Relaxed structures: WHfTe4

Hydrostatic pressure was applied to WHfTe4. The atoms and the lattice relaxed at each pressure.

WHfTe4 (P3m1), unstable to distortion according to a learned potential, relaxed in rev-vdW-DF2 (Quantum ESPRESSO):
{"group": "P3m1", "cell": {"a": 3.748, "c": 13.691}, "sites": [["Hf", "1a", 0, 0, 0.1261], ["Te", "1a", 0, 0, 0.7508], ["Te", "1b", "1/3", "2/3", 0.4975], ["Te", "1b", "1/3", "2/3", 0.99], ["Te", "1c", "2/3", "1/3", 0.2615], ["W", "1c", "2/3", "1/3", 0.6241]]}

WHfTe4 (P3m1), at 2 GPa, relaxed in rev-vdW-DF2 (Quantum ESPRESSO):
{"group": "P3m1", "cell": {"a": 3.699, "c": 13.345}, "sites": [["Hf", "1a", 0, 0, 0.1261], ["Te", "1a", 0, 0, 0.7553], ["Te", "1b", "1/3", "2/3", 0.4932], ["Te", "1b", "1/3", "2/3", 0.9855], ["Te", "1c", "2/3", "1/3", 0.2656], ["W", "1c", "2/3", "1/3", 0.6243]]}

WHfTe4 (P3m1), at 4 GPa, relaxed in rev-vdW-DF2 (Quantum ESPRESSO):
{"group": "P3m1", "cell": {"a": 3.658, "c": 13.141}, "sites": [["Hf", "1a", 0, 0, 0.1261], ["Te", "1a", 0, 0, 0.7581], ["Te", "1b", "1/3", "2/3", 0.4904], ["Te", "1b", "1/3", "2/3", 0.9828], ["Te", "1c", "2/3", "1/3", 0.2683], ["W", "1c", "2/3", "1/3", 0.6243]]}

WHfTe4 (P3m1), at 6 GPa, relaxed in rev-vdW-DF2 (Quantum ESPRESSO):
{"group": "P3m1", "cell": {"a": 3.622, "c": 12.99}, "sites": [["Hf", "1a", 0, 0, 0.1261], ["Te", "1a", 0, 0, 0.7604], ["Te", "1b", "1/3", "2/3", 0.4883], ["Te", "1b", "1/3", "2/3", 0.9806], ["Te", "1c", "2/3", "1/3", 0.2703], ["W", "1c", "2/3", "1/3", 0.6244]]}
